Relaxed structures: CdO

In CdO, every O atom was replaced by S or Se. Each began in the structure of CdO, and the atoms and the lattice relaxed within its symmetry.

CdO (I4/m), relaxed in CAM-B3LYP (our DFT code):
{"group": "I4/m", "cell": {"a": 9.076, "c": 3.744}, "sites": [["Cd", "8h", 0.1112, 0.2881, 0], ["O", "8h", 0.122, 0.7085, 0]]}

CdO (I4/m), relaxed in PBEsol+D3 (SIESTA):
{"group": "I4/m", "cell": {"a": 9.008, "c": 3.775}, "sites": [["Cd", "8h", 0.1084, 0.2886, 0], ["O", "8h", 0.1263, 0.706, 0]]}

CdS (I4/m), relaxed in HSE06 (our DFT code):
{"group": "I4/m", "cell": {"a": 10.723, "c": 4.228}, "sites": [["Cd", "8h", 0.1195, 0.2946, 0], ["S", "8h", 0.1123, 0.7169, 0]]}

CdS (I4/m), relaxed in PBEsol (our DFT code):
{"group": "I4/m", "cell": {"a": 10.636, "c": 4.173}, "sites": [["Cd", "8h", 0.1186, 0.2953, 0], ["S", "8h", 0.1127, 0.7181, 0]]}

CdS (I4/m), relaxed in r2SCAN (our DFT code):
{"group": "I4/m", "cell": {"a": 10.724, "c": 4.211}, "sites": [["Cd", "8h", 0.1203, 0.2961, 0], ["S", "8h", 0.111, 0.7185, 0]]}

CdS (I4/m), relaxed in CAM-B3LYP (our DFT code):
{"group": "I4/m", "cell": {"a": 10.739, "c": 4.234}, "sites": [["Cd", "8h", 0.1193, 0.2945, 0], ["S", "8h", 0.1122, 0.7165, 0]]}

CdSe (I4/m), relaxed in HSE06 (our DFT code):
{"group": "I4/m", "cell": {"a": 11.232, "c": 4.38}, "sites": [["Cd", "8h", 0.1204, 0.2968, 0], ["Se", "8h", 0.1112, 0.7194, 0]]}

CdSe (I4/m), relaxed in PBEsol (our DFT code):
{"group": "I4/m", "cell": {"a": 11.142, "c": 4.324}, "sites": [["Cd", "8h", 0.1196, 0.2981, 0], ["Se", "8h", 0.1115, 0.721, 0]]}

CdSe (I4/m), relaxed in r2SCAN (our DFT code):
{"group": "I4/m", "cell": {"a": 11.224, "c": 4.359}, "sites": [["Cd", "8h", 0.1217, 0.2992, 0], ["Se", "8h", 0.1093, 0.7218, 0]]}

CdSe (I4/m), relaxed in CAM-B3LYP (our DFT code):
{"group": "I4/m", "cell": {"a": 11.235, "c": 4.385}, "sites": [["Cd", "8h", 0.1202, 0.2968, 0], ["Se", "8h", 0.1111, 0.7187, 0]]}

CdSe (I4/m), relaxed in PBEsol+D3 (SIESTA):
{"group": "I4/m", "cell": {"a": 11.172, "c": 4.19}, "sites": [["Cd", "8h", 0.1186, 0.3091, 0], ["Se", "8h", 0.1079, 0.7325, 0]]}
